Relaxed structures: PtCu5

In PtCu5, every Pt atom was replaced by Ni or Ir. Each began in the structure of PtCu5, and the atoms and the lattice relaxed within its symmetry.

PtCu5 (R-3m), unstable to distortion according to a learned potential, relaxed in PBE (GPAW):
{"group": "R-3m", "cell": {"a": 4.05, "c": 19.597}, "sites": [["Cu", "3a", 0, 0, 0], ["Cu", "6c", 0, 0, 0.1215], ["Cu", "6c", 0, 0, 0.3706], ["Pt", "3b", 0, 0, 0.5]]}

NiCu5 (R-3m), relaxed in PBE (GPAW):
{"group": "R-3m", "cell": {"a": 3.935, "c": 19.027}, "sites": [["Cu", "3a", 0, 0, 0], ["Cu", "6c", 0, 0, 0.1274], ["Cu", "6c", 0, 0, 0.3755], ["Ni", "3b", 0, 0, 0.5]]}

IrCu5 (R-3m), unstable to distortion according to a learned potential, relaxed in PBE (GPAW):
{"group": "R-3m", "cell": {"a": 4.37, "c": 14.798}, "sites": [["Cu", "3a", 0, 0, 0], ["Cu", "6c", 0, 0, 0.1626], ["Cu", "6c", 0, 0, 0.3274], ["Ir", "3b", 0, 0, 0.5]]}

NiCu5 (R-3m), held on the lattice of PtCu5, relaxed in PBE (GPAW):
{"group": "R-3m", "cell": {"a": 4.049, "c": 19.598}, "sites": [["Cu", "3a", 0, 0, 0], ["Cu", "6c", 0, 0, 0.128], ["Cu", "6c", 0, 0, 0.3761], ["Ni", "3b", 0, 0, 0.5]]}
